Relaxed structures: Cu3Sn

Biaxial strain was applied to Cu3Sn in the (001) plane. Positive strain is tensile. The atoms and the rest of the lattice relaxed, so that the only stress is the imposed one.

Cu3Sn (Pmmn), -0.8% biaxial strain in the (001) plane, relaxed in r2SCAN:
{"group": "Pmmn", "origin": 2, "cell": {"a": 4.246, "b": 5.433, "c": 4.841}, "sites": [["Cu", "2a", 0.25, 0.25, 0.2039], ["Cu", "4e", 0.25, 0.5037, 0.6533], ["Sn", "2b", 0.25, 0.75, 0.1549]]}

Cu3Sn (Pmmn), -0.8% biaxial strain in the (001) plane, relaxed in PBEsol:
{"group": "Pmmn", "origin": 2, "cell": {"a": 4.222, "b": 5.394, "c": 4.834}, "sites": [["Cu", "2a", 0.25, 0.25, 0.2052], ["Cu", "4e", 0.25, 0.5036, 0.6526], ["Sn", "2b", 0.25, 0.75, 0.1525]]}

Cu3Sn (Pmmn), -0.8% biaxial strain in the (001) plane, relaxed in r2SCAN+SOC:
{"group": "Pmmn", "origin": 2, "cell": {"a": 4.246, "b": 5.433, "c": 4.839}, "sites": [["Cu", "2a", 0.25, 0.25, 0.2037], ["Cu", "4e", 0.25, 0.5037, 0.6533], ["Sn", "2b", 0.25, 0.75, 0.1551]]}

Cu3Sn (Pmmn), +0.8% biaxial strain in the (001) plane, relaxed in r2SCAN:
{"group": "Pmmn", "origin": 2, "cell": {"a": 4.315, "b": 5.521, "c": 4.739}, "sites": [["Cu", "2a", 0.25, 0.25, 0.1989], ["Cu", "4e", 0.25, 0.5028, 0.6566], ["Sn", "2b", 0.25, 0.75, 0.1601]]}

Cu3Sn (Pmmn), +0.8% biaxial strain in the (001) plane, relaxed in PBEsol:
{"group": "Pmmn", "origin": 2, "cell": {"a": 4.29, "b": 5.481, "c": 4.73}, "sites": [["Cu", "2a", 0.25, 0.25, 0.1995], ["Cu", "4e", 0.25, 0.5026, 0.6558], ["Sn", "2b", 0.25, 0.75, 0.1581]]}

Cu3Sn (Pmmn), +0.8% biaxial strain in the (001) plane, relaxed in r2SCAN+SOC:
{"group": "Pmmn", "origin": 2, "cell": {"a": 4.315, "b": 5.52, "c": 4.736}, "sites": [["Cu", "2a", 0.25, 0.25, 0.1986], ["Cu", "4e", 0.25, 0.5027, 0.6567], ["Sn", "2b", 0.25, 0.75, 0.1603]]}

Cu3Sn (Pmmn), +1.6% biaxial strain in the (001) plane, relaxed in r2SCAN:
{"group": "Pmmn", "origin": 2, "cell": {"a": 4.349, "b": 5.565, "c": 4.684}, "sites": [["Cu", "2a", 0.25, 0.25, 0.1963], ["Cu", "4e", 0.25, 0.5017, 0.6587], ["Sn", "2b", 0.25, 0.75, 0.1629]]}

Cu3Sn (Pmmn), +1.6% biaxial strain in the (001) plane, relaxed in PBEsol:
{"group": "Pmmn", "origin": 2, "cell": {"a": 4.324, "b": 5.524, "c": 4.677}, "sites": [["Cu", "2a", 0.25, 0.25, 0.1967], ["Cu", "4e", 0.25, 0.5016, 0.6577], ["Sn", "2b", 0.25, 0.75, 0.1608]]}

Cu3Sn (Pmmn), +1.6% biaxial strain in the (001) plane, relaxed in r2SCAN+SOC:
{"group": "Pmmn", "origin": 2, "cell": {"a": 4.349, "b": 5.564, "c": 4.682}, "sites": [["Cu", "2a", 0.25, 0.25, 0.1961], ["Cu", "4e", 0.25, 0.5016, 0.6588], ["Sn", "2b", 0.25, 0.75, 0.1631]]}

Cu3Sn (Pmmn), +1.6% biaxial strain in the (001) plane, relaxed in HSE06:
{"group": "Pmmn", "origin": 2, "cell": {"a": 4.431, "b": 5.564, "c": 4.74}, "sites": [["Cu", "2a", 0.25, 0.25, 0.1883], ["Cu", "4e", 0.25, 0.5002, 0.6612], ["Sn", "2b", 0.25, 0.75, 0.1675]]}

Cu3Sn (Pmmn), +1.6% biaxial strain in the (001) plane, other dimensions held, relaxed in r2SCAN:
{"group": "Pmmn", "origin": 2, "cell": {"a": 4.349, "b": 5.565, "c": 4.788}, "sites": [["Cu", "2a", 0.25, 0.25, 0.2015], ["Cu", "4e", 0.25, 0.5034, 0.6555], ["Sn", "2b", 0.25, 0.75, 0.1594]]}

Cu3Sn (Pmmn), +1.6% biaxial strain in the (001) plane, other dimensions held, relaxed in PBEsol:
{"group": "Pmmn", "origin": 2, "cell": {"a": 4.324, "b": 5.524, "c": 4.78}, "sites": [["Cu", "2a", 0.25, 0.25, 0.2024], ["Cu", "4e", 0.25, 0.5033, 0.6548], ["Sn", "2b", 0.25, 0.75, 0.1571]]}

Cu3Sn (Pmmn), +1.6% biaxial strain in the (001) plane, other dimensions held, relaxed in r2SCAN+SOC:
{"group": "Pmmn", "origin": 2, "cell": {"a": 4.349, "b": 5.564, "c": 4.786}, "sites": [["Cu", "2a", 0.25, 0.25, 0.2012], ["Cu", "4e", 0.25, 0.5033, 0.6556], ["Sn", "2b", 0.25, 0.75, 0.1595]]}
